Orthorhombic Ga4CO4 from first principles

This crystal was built from Al4CO4 (Cmc21) by replacing Al by Ga.

How was it computed?
We optimised the atoms and lattice with plane-wave PBEsol in VASP, keeping the symmetry. We then ran the hybrid HSE06@PBE (GPAW) and r2SCAN (GPAW) on the result. For comparison we relaxed it with the machine-learned potential MACE-MPA-0.

Computing times, on virtual CPUs of a shared server
Method | k-points | One run
PBEsol (VASP) | 5×5×3 | not given
r2SCAN (GPAW) | 5×5×3 | 12 min on 8 CPUs
HSE06@PBE (GPAW) | 3×3×2 | 3 min on 4 CPUs
MACE-MPA-0 | n/a | under 1 s on 1 CPU
One run is the wall time to compute the 18-atom cell from scratch, at fixed geometry with those k-points, plus any analysis of its bands, orbitals and charges, which differs between methods.

The formation energy's elemental references include diamond-cubic C.

Where are the atoms?
data_Ga4CO4
_symmetry_space_group_name_H-M 'Cmc21'
_symmetry_Int_Tables_number 36
_cell_length_a 5.965
_cell_length_b 8.787
_cell_length_c 9.365
_cell_angle_alpha 90
_cell_angle_beta 90
_cell_angle_gamma 90
loop_
_atom_site_label
_atom_site_fract_x
_atom_site_fract_y
_atom_site_fract_z
C1 0 0.1967 0.3845
O1 0.257 0.4307 0.1774
O2 0 0.5644 0.4083
O3 0 0.1886 0.0505
Ga1 0.2649 0.1697 0.4988
Ga2 0 0.3963 0.2929
Ga3 0 0.0612 0.2163

Ga has 1 C at 1.92 to 1.97 and 3 O at 1.83 to 1.94 Å.

What does the calculation predict?
Property | Method and value
Band gap (eV) | PBEsol gives 2.74, HSE06@PBE gives 4.19, r2SCAN gives 3.35
Formation energy (eV/atom) | PBEsol gives −1.406, MACE-MPA-0 gives −1.402
Volume per atom (Å³) | PBEsol gives 13.63, MACE-MPA-0 gives 14.06
Bulk modulus (GPa) | MACE-MPA-0 gives 77
Harmonic-mean electron mass (m_e) | PBEsol gives 0.271

In PBEsol the gap is direct; the valence edge is mainly O p and C p.

What is known of its stability?
At 0 K, MACE-MPA-0 finds no imaginary vibration in a supercell of 72 atoms.